Relaxed structures: Au2In

The outermost plane of In on both faces of a (101) film of Au2In was replaced by Cu, Sn or Bi. The film has 12 atoms in its cell. They relaxed, at the in-plane lattice that an earlier step gave it.

A (101) film of Au2In, about 9 Å thick, relaxed in PBEsol:
12
Lattice="5.6011 -0.0002 0 -2.71 4.7975 0 0 0 20.4947" pbc="T T F"
Au 4.291 1.311 6.629
In 1.461 1.034 6.729
Au 2.707 3.589 7.102
Au 0.52 4.51 8.7
In -1.309 2.406 9.171
Au 1.54 1.983 9.453
Au -1.177 4.551 11.042
In 1.672 4.127 11.324
Au -0.157 2.023 11.795
Au 3.257 2.944 13.392
In 1.612 0.702 13.766
Au 4.383 0.425 13.866

A (101) film of Au2In, about 9 Å thick, with Cu for the outermost In, relaxed in PBEsol:
12
Lattice="5.6011 -0.0002 0 -2.71 4.7975 0 0 0 20.2362" pbc="T T F"
Au 4.045 1.013 7.203
Au -0.063 3.448 7.208
Au 2.719 3.444 7.464
Cu 1.33 1.004 7.659
In -0.546 2.068 9.542
Au 2.252 2.059 10.111
Au -1.889 4.474 10.125
In 0.909 4.465 10.694
Cu 1.743 0.732 12.577
Au 3.245 3.089 12.772
Au 4.629 0.723 13.033
Au 0.426 3.086 13.029

A (101) film of Au2In, about 9 Å thick, with Sn for the outermost In, relaxed in PBEsol:
12
Lattice="5.6011 -0.0002 0 -2.71 4.7975 0 0 0 20.2362" pbc="T T F"
Sn 1.953 2.315 6.305
Au -0.807 2.135 7.24
Au -2.354 4.432 7.476
Au 0.429 4.662 7.452
Au 1.509 1.701 9.041
In -1.312 2.351 10.039
In 1.675 4.183 10.197
Au 1.564 0.035 11.195
Au -0.065 1.871 12.784
Au 2.717 2.101 12.761
Au 1.17 4.399 12.996
Sn -1.59 4.218 13.931

A (101) film of Au2In, about 9 Å thick, with Bi for the outermost In, relaxed in PBEsol:
12
Lattice="5.6011 -0.0002 0 -2.71 4.7975 0 0 0 20.2362" pbc="T T F"
Bi 1.881 0.666 6.233
Au 3.455 3.154 7.328
Au 0.649 3.409 7.431
Au 5.008 0.867 7.735
Au 2.086 1.412 9.025
In -1.129 2.479 10.111
In 1.492 4.054 10.125
Au 0.987 0.324 11.211
Au 3.666 0.869 12.502
Au -0.286 3.125 12.806
Au 2.509 3.379 12.908
Bi 1.192 1.07 14.003
